Relaxed structures: CrAl3

The outermost plane of Al on both faces of a (0001) film of CrAl3 was replaced by Zn, Ga or In. The film has 16 atoms in its cell. They relaxed, at the in-plane lattice that an earlier step gave it.

A (0001) film of CrAl3, about 9 Å thick, spin-polarized, relaxed in PBEsol (our DFT code):
16
Lattice="5.4129 0 0 -2.7064 4.6877 0 0 0 19.8048" pbc="T T F"
Al 1.362 0.786 6.39
Al 4.051 0.786 6.39
Al 2.706 3.115 6.39
Cr 0 3.125 6.78
Cr 2.706 1.563 8.703
Al 0 1.569 8.793
Al -1.348 3.903 8.793
Al 1.348 3.903 8.793
Al 1.359 0.784 11.012
Al 4.054 0.784 11.012
Al 2.706 3.119 11.012
Cr 0 3.125 11.102
Cr 2.706 1.563 13.025
Al 0 1.572 13.415
Al -1.345 3.901 13.415
Al 1.345 3.901 13.415

A (0001) film of CrAl3, about 9 Å thick, spin-polarized, relaxed in r2SCAN (VASP) (doubtful):
16
Lattice="5.4129 0 0 -2.7064 4.6877 0 0 0 19.8048" pbc="T T F"
Al 1.372 0.792 6.37
Al 4.041 0.792 6.37
Al 2.706 3.104 6.37
Cr 0 3.125 6.544
Al 0 1.556 8.729
Al -1.359 3.91 8.729
Al 1.359 3.91 8.729
Cr 2.706 1.563 8.839
Cr 0 3.125 10.966
Al 1.348 0.778 11.076
Al 4.065 0.778 11.076
Al 2.706 3.132 11.076
Cr 2.706 1.563 13.261
Al 0 1.584 13.434
Al -1.335 3.896 13.434
Al 1.335 3.896 13.434

A (0001) film of CrAl3, about 9 Å thick, with Zn for the outermost Al, spin-polarized, relaxed in PBEsol (our DFT code):
16
Lattice="5.4129 0 0 -2.7064 4.6877 0 0 0 20.0266" pbc="T T F"
Zn 1.383 0.799 6.591
Zn 4.03 0.799 6.591
Cr 0 3.125 6.562
Zn 2.706 3.091 6.591
Al 0 1.55 8.786
Al -1.364 3.913 8.786
Al 1.364 3.913 8.786
Cr 2.706 1.563 9.175
Cr 0 3.125 10.852
Al 1.342 0.775 11.24
Al 4.071 0.775 11.24
Al 2.706 3.138 11.24
Zn 0 1.597 13.435
Zn -1.323 3.889 13.435
Zn 1.323 3.889 13.435
Cr 2.706 1.563 13.465

A (0001) film of CrAl3, about 9 Å thick, with Zn for the outermost Al, spin-polarized, relaxed in r2SCAN (VASP):
16
Lattice="5.4129 0 0 -2.7064 4.6877 0 0 0 20.0266" pbc="T T F"
Zn 1.358 0.784 6.577
Zn 4.055 0.784 6.577
Cr 0 3.125 6.586
Zn 2.706 3.12 6.577
Al 0 1.56 8.841
Al -1.356 3.908 8.841
Al 1.356 3.908 8.841
Cr 2.706 1.563 8.961
Cr 0 3.125 11.065
Al 1.351 0.78 11.185
Al 4.062 0.78 11.185
Al 2.706 3.128 11.185
Zn 0 1.568 13.449
Cr 2.706 1.563 13.44
Zn -1.348 3.904 13.449
Zn 1.348 3.904 13.449

A (0001) film of CrAl3, about 9 Å thick, with Ga for the outermost Al, spin-polarized, relaxed in PBEsol (our DFT code):
16
Lattice="5.4129 0 0 -2.7064 4.6877 0 0 0 20.0266" pbc="T T F"
Ga 1.386 0.8 6.462
Ga 4.027 0.8 6.462
Ga 2.706 3.088 6.462
Cr 0 3.125 6.702
Al 0 1.554 8.832
Al -1.361 3.911 8.832
Al 1.361 3.911 8.832
Cr 2.706 1.563 9.075
Cr 0 3.125 10.951
Al 1.346 0.777 11.195
Al 4.067 0.777 11.195
Al 2.706 3.134 11.195
Cr 2.706 1.563 13.325
Ga 0 1.6 13.565
Ga -1.321 3.888 13.565
Ga 1.321 3.888 13.565

A (0001) film of CrAl3, about 9 Å thick, with Ga for the outermost Al, spin-polarized, relaxed in r2SCAN (VASP) (doubtful):
16
Lattice="5.4129 0 0 -2.7064 4.6877 0 0 0 20.0266" pbc="T T F"
Ga 1.378 0.796 6.43
Ga 4.035 0.796 6.43
Ga 2.706 3.096 6.43
Cr 0 3.125 6.596
Al 0 1.555 8.828
Al -1.36 3.91 8.828
Al 1.36 3.91 8.828
Cr 2.706 1.563 8.962
Cr 0 3.125 11.064
Al 1.347 0.778 11.199
Al 4.066 0.778 11.199
Al 2.706 3.133 11.199
Cr 2.706 1.563 13.431
Ga 0 1.591 13.597
Ga -1.328 3.892 13.597
Ga 1.328 3.892 13.597

A (0001) film of CrAl3, about 9 Å thick, with In for the outermost Al, spin-polarized, relaxed in PBEsol (our DFT code):
16
Lattice="5.4129 0 0 -2.7064 4.6877 0 0 0 20.0266" pbc="T T F"
In 1.358 0.784 6.163
In 4.055 0.784 6.163
In 2.706 3.12 6.163
Cr 0 3.125 6.873
Cr 2.706 1.563 8.755
Al 0 1.575 8.91
Al -1.342 3.9 8.91
Al 1.342 3.9 8.91
Al 1.364 0.787 11.117
Al 4.049 0.787 11.117
Al 2.706 3.113 11.117
Cr 0 3.125 11.271
Cr 2.706 1.563 13.154
In 0 1.568 13.864
In -1.349 3.904 13.864
In 1.349 3.904 13.864

A (0001) film of CrAl3, about 9 Å thick, with In for the outermost Al, spin-polarized, relaxed in r2SCAN (VASP) (doubtful):
16
Lattice="5.4129 0 0 -2.7064 4.6877 0 0 0 20.0266" pbc="T T F"
In 1.358 0.784 6.004
In 4.055 0.784 6.004
In 2.706 3.12 6.004
Cr 0 3.125 6.775
Cr 2.706 1.563 8.779
Al 0 1.559 8.884
Al -1.356 3.908 8.884
Al 1.356 3.908 8.884
Al 1.35 0.779 11.143
Al 4.063 0.779 11.143
Al 2.706 3.129 11.143
Cr 0 3.125 11.248
Cr 2.706 1.563 13.252
In 0 1.568 14.023
In -1.349 3.904 14.023
In 1.349 3.904 14.023
